Relaxed structures: Na2PtS2

A uniaxial stress strained Na2PtS2 along [010]. Positive strain is tensile. Indices refer to the conventional cell of the ordered crystal (Immm). The atoms and the rest of the lattice relaxed, so that the only stress is the imposed one.

Na2PtS2 (Immm), relaxed in HSE06 (VASP):
{"group": "Immm", "cell": {"a": 3.518, "b": 6.711, "c": 8.488}, "sites": [["Na", "4i", 0, 0, 0.3008], ["Pt", "2b", 0, 0.5, 0.5], ["S", "4g", 0, 0.2317, 0]]}

Na2PtS2 (Immm), relaxed in r2SCAN (VASP):
{"group": "Immm", "cell": {"a": 3.527, "b": 6.679, "c": 8.39}, "sites": [["Na", "4i", 0, 0, 0.3003], ["Pt", "2b", 0, 0.5, 0.5], ["S", "4g", 0, 0.2343, 0]]}

Na2PtS2 (Immm), relaxed in optPBE-vdW (VASP):
{"group": "Immm", "cell": {"a": 3.566, "b": 6.722, "c": 8.472}, "sites": [["Na", "4i", 0, 0, 0.2991], ["Pt", "2b", 0, 0.5, 0.5], ["S", "4g", 0, 0.2363, 0]]}

Na2PtS2 (Immm), -1.6% uniaxial strain along [010], relaxed in HSE06 (VASP):
{"group": "Immm", "cell": {"a": 3.53, "b": 6.603, "c": 8.504}, "sites": [["Na", "4i", 0, 0, 0.3006], ["Pt", "2b", 0, 0.5, 0.5], ["S", "4g", 0, 0.234, 0]]}

Na2PtS2 (Immm), -1.6% uniaxial strain along [010], relaxed in PBEsol (VASP):
{"group": "Immm", "cell": {"a": 3.532, "b": 6.502, "c": 8.494}, "sites": [["Na", "4i", 0, 0, 0.2989], ["Pt", "2b", 0, 0.5, 0.5], ["S", "4g", 0, 0.2363, 0]]}

Na2PtS2 (Immm), -1.6% uniaxial strain along [010], relaxed in r2SCAN (VASP):
{"group": "Immm", "cell": {"a": 3.54, "b": 6.572, "c": 8.408}, "sites": [["Na", "4i", 0, 0, 0.3002], ["Pt", "2b", 0, 0.5, 0.5], ["S", "4g", 0, 0.2365, 0]]}

Na2PtS2 (Immm), -1.6% uniaxial strain along [010], relaxed in optPBE-vdW (VASP):
{"group": "Immm", "cell": {"a": 3.581, "b": 6.614, "c": 8.488}, "sites": [["Na", "4i", 0, 0, 0.2988], ["Pt", "2b", 0, 0.5, 0.5], ["S", "4g", 0, 0.2385, 0]]}

Na2PtS2 (Immm), -0.8% uniaxial strain along [010], relaxed in HSE06 (VASP):
{"group": "Immm", "cell": {"a": 3.524, "b": 6.657, "c": 8.496}, "sites": [["Na", "4i", 0, 0, 0.3007], ["Pt", "2b", 0, 0.5, 0.5], ["S", "4g", 0, 0.2328, 0]]}

Na2PtS2 (Immm), -0.8% uniaxial strain along [010], relaxed in PBEsol (VASP):
{"group": "Immm", "cell": {"a": 3.525, "b": 6.555, "c": 8.485}, "sites": [["Na", "4i", 0, 0, 0.2991], ["Pt", "2b", 0, 0.5, 0.5], ["S", "4g", 0, 0.2352, 0]]}

Na2PtS2 (Immm), -0.8% uniaxial strain along [010], relaxed in r2SCAN (VASP):
{"group": "Immm", "cell": {"a": 3.534, "b": 6.626, "c": 8.399}, "sites": [["Na", "4i", 0, 0, 0.3002], ["Pt", "2b", 0, 0.5, 0.5], ["S", "4g", 0, 0.2354, 0]]}

Na2PtS2 (Immm), -0.8% uniaxial strain along [010], relaxed in optPBE-vdW (VASP):
{"group": "Immm", "cell": {"a": 3.573, "b": 6.668, "c": 8.48}, "sites": [["Na", "4i", 0, 0, 0.299], ["Pt", "2b", 0, 0.5, 0.5], ["S", "4g", 0, 0.2374, 0]]}

Na2PtS2 (Immm), +0.8% uniaxial strain along [010], relaxed in HSE06 (VASP):
{"group": "Immm", "cell": {"a": 3.513, "b": 6.764, "c": 8.48}, "sites": [["Na", "4i", 0, 0, 0.3009], ["Pt", "2b", 0, 0.5, 0.5], ["S", "4g", 0, 0.2305, 0]]}

Na2PtS2 (Immm), +0.8% uniaxial strain along [010], relaxed in PBEsol (VASP):
{"group": "Immm", "cell": {"a": 3.511, "b": 6.661, "c": 8.468}, "sites": [["Na", "4i", 0, 0, 0.2994], ["Pt", "2b", 0, 0.5, 0.5], ["S", "4g", 0, 0.2329, 0]]}

Na2PtS2 (Immm), +0.8% uniaxial strain along [010], relaxed in r2SCAN (VASP):
{"group": "Immm", "cell": {"a": 3.521, "b": 6.733, "c": 8.382}, "sites": [["Na", "4i", 0, 0, 0.3005], ["Pt", "2b", 0, 0.5, 0.5], ["S", "4g", 0, 0.2332, 0]]}

Na2PtS2 (Immm), +0.8% uniaxial strain along [010], relaxed in optPBE-vdW (VASP):
{"group": "Immm", "cell": {"a": 3.559, "b": 6.775, "c": 8.464}, "sites": [["Na", "4i", 0, 0, 0.2993], ["Pt", "2b", 0, 0.5, 0.5], ["S", "4g", 0, 0.2352, 0]]}

Na2PtS2 (Immm), +1.6% uniaxial strain along [010], relaxed in HSE06 (VASP):
{"group": "Immm", "cell": {"a": 3.508, "b": 6.818, "c": 8.472}, "sites": [["Na", "4i", 0, 0, 0.301], ["Pt", "2b", 0, 0.5, 0.5], ["S", "4g", 0, 0.2293, 0]]}

Na2PtS2 (Immm), +1.6% uniaxial strain along [010], relaxed in PBEsol (VASP):
{"group": "Immm", "cell": {"a": 3.505, "b": 6.713, "c": 8.46}, "sites": [["Na", "4i", 0, 0, 0.2995], ["Pt", "2b", 0, 0.5, 0.5], ["S", "4g", 0, 0.2317, 0]]}

Na2PtS2 (Immm), +1.6% uniaxial strain along [010], relaxed in r2SCAN (VASP):
{"group": "Immm", "cell": {"a": 3.515, "b": 6.786, "c": 8.373}, "sites": [["Na", "4i", 0, 0, 0.301], ["Pt", "2b", 0, 0.5, 0.5], ["S", "4g", 0, 0.232, 0]]}

Na2PtS2 (Immm), +1.6% uniaxial strain along [010], relaxed in optPBE-vdW (VASP):
{"group": "Immm", "cell": {"a": 3.553, "b": 6.829, "c": 8.455}, "sites": [["Na", "4i", 0, 0, 0.2997], ["Pt", "2b", 0, 0.5, 0.5], ["S", "4g", 0, 0.2341, 0]]}

Na2PtS2 (Immm), +1.6% uniaxial strain along [010], other dimensions held, relaxed in HSE06 (VASP):
{"group": "Immm", "cell": {"a": 3.518, "b": 6.818, "c": 8.488}, "sites": [["Na", "4i", 0, 0, 0.3008], ["Pt", "2b", 0, 0.5, 0.5], ["S", "4g", 0, 0.2288, 0]]}

Na2PtS2 (Immm), +1.6% uniaxial strain along [010], other dimensions held, relaxed in PBEsol (VASP):
{"group": "Immm", "cell": {"a": 3.518, "b": 6.713, "c": 8.477}, "sites": [["Na", "4i", 0, 0, 0.2994], ["Pt", "2b", 0, 0.5, 0.5], ["S", "4g", 0, 0.2311, 0]]}

Na2PtS2 (Immm), +1.6% uniaxial strain along [010], other dimensions held, relaxed in r2SCAN (VASP):
{"group": "Immm", "cell": {"a": 3.528, "b": 6.786, "c": 8.39}, "sites": [["Na", "4i", 0, 0, 0.3007], ["Pt", "2b", 0, 0.5, 0.5], ["S", "4g", 0, 0.2315, 0]]}

Na2PtS2 (Immm), +1.6% uniaxial strain along [010], other dimensions held, relaxed in optPBE-vdW (VASP):
{"group": "Immm", "cell": {"a": 3.566, "b": 6.829, "c": 8.472}, "sites": [["Na", "4i", 0, 0, 0.2994], ["Pt", "2b", 0, 0.5, 0.5], ["S", "4g", 0, 0.2336, 0]]}
